Relaxed structures: TiFeCoAl

In TiFeCoAl, every Al atom was replaced by Ga or In. Each began in the structure of TiFeCoAl, and the atoms and the lattice relaxed within its symmetry.

TiFeCoAl (F-43m), relaxed in r2SCAN (VASP):
{"group": "F-43m", "cell": {"a": 5.761}, "sites": [["Al", "4b", 0, 0, 0.5], ["Co", "4d", 0.25, 0.25, 0.75], ["Fe", "4c", 0.25, 0.25, 0.25], ["Ti", "4a", 0, 0, 0]]}

TiFeCoAl (F-43m), relaxed in vdW-DF2 (VASP):
{"group": "F-43m", "cell": {"a": 5.891}, "sites": [["Al", "4b", 0, 0, 0.5], ["Co", "4d", 0.25, 0.25, 0.75], ["Fe", "4c", 0.25, 0.25, 0.25], ["Ti", "4a", 0, 0, 0]]}

TiFeCoAl (F-43m), relaxed in LDA (Quantum ESPRESSO):
{"group": "F-43m", "cell": {"a": 5.68}, "sites": [["Al", "4b", 0, 0, 0.5], ["Co", "4d", 0.25, 0.25, 0.75], ["Fe", "4c", 0.25, 0.25, 0.25], ["Ti", "4a", 0, 0, 0]]}

TiFeCoGa (F-43m), relaxed in vdW-DF2 (VASP):
{"group": "F-43m", "cell": {"a": 5.921}, "sites": [["Co", "4d", 0.25, 0.25, 0.75], ["Fe", "4c", 0.25, 0.25, 0.25], ["Ga", "4b", 0, 0, 0.5], ["Ti", "4a", 0, 0, 0]]}

TiFeCoGa (F-43m), relaxed in LDA (Quantum ESPRESSO):
{"group": "F-43m", "cell": {"a": 5.673}, "sites": [["Co", "4d", 0.25, 0.25, 0.75], ["Fe", "4c", 0.25, 0.25, 0.25], ["Ga", "4b", 0, 0, 0.5], ["Ti", "4a", 0, 0, 0]]}

TiFeCoIn (F-43m), relaxed in vdW-DF2 (VASP):
{"group": "F-43m", "cell": {"a": 6.183}, "sites": [["Co", "4d", 0.25, 0.25, 0.75], ["Fe", "4c", 0.25, 0.25, 0.25], ["In", "4b", 0, 0, 0.5], ["Ti", "4a", 0, 0, 0]]}

TiFeCoIn (F-43m), relaxed in LDA (Quantum ESPRESSO):
{"group": "F-43m", "cell": {"a": 5.904}, "sites": [["Co", "4d", 0.25, 0.25, 0.75], ["Fe", "4c", 0.25, 0.25, 0.25], ["In", "4b", 0, 0, 0.5], ["Ti", "4a", 0, 0, 0]]}

TiFeCoGa (F-43m), held on the lattice of TiFeCoAl, spin-polarized, relaxed in r2SCAN (VASP):
{"group": "F-43m", "cell": {"a": 5.761}, "sites": [["Co", "4d", 0.25, 0.25, 0.75], ["Fe", "4c", 0.25, 0.25, 0.25], ["Ga", "4b", 0, 0, 0.5], ["Ti", "4a", 0, 0, 0]]}

TiFeCoGa (F-43m), held on the lattice of TiFeCoAl, spin-polarized, relaxed in PBEsol (VASP):
{"group": "F-43m", "cell": {"a": 5.736}, "sites": [["Co", "4d", 0.25, 0.25, 0.75], ["Fe", "4c", 0.25, 0.25, 0.25], ["Ga", "4b", 0, 0, 0.5], ["Ti", "4a", 0, 0, 0]]}

TiFeCoGa (F-43m), held on the lattice of TiFeCoAl, spin-polarized, relaxed in vdW-DF2 (VASP):
{"group": "F-43m", "cell": {"a": 5.891}, "sites": [["Co", "4d", 0.25, 0.25, 0.75], ["Fe", "4c", 0.25, 0.25, 0.25], ["Ga", "4b", 0, 0, 0.5], ["Ti", "4a", 0, 0, 0]]}

TiFeCoGa (F-43m), held on the lattice of TiFeCoAl, spin-polarized, relaxed in LDA (Quantum ESPRESSO):
{"group": "F-43m", "cell": {"a": 5.68}, "sites": [["Co", "4d", 0.25, 0.25, 0.75], ["Fe", "4c", 0.25, 0.25, 0.25], ["Ga", "4b", 0, 0, 0.5], ["Ti", "4a", 0, 0, 0]]}
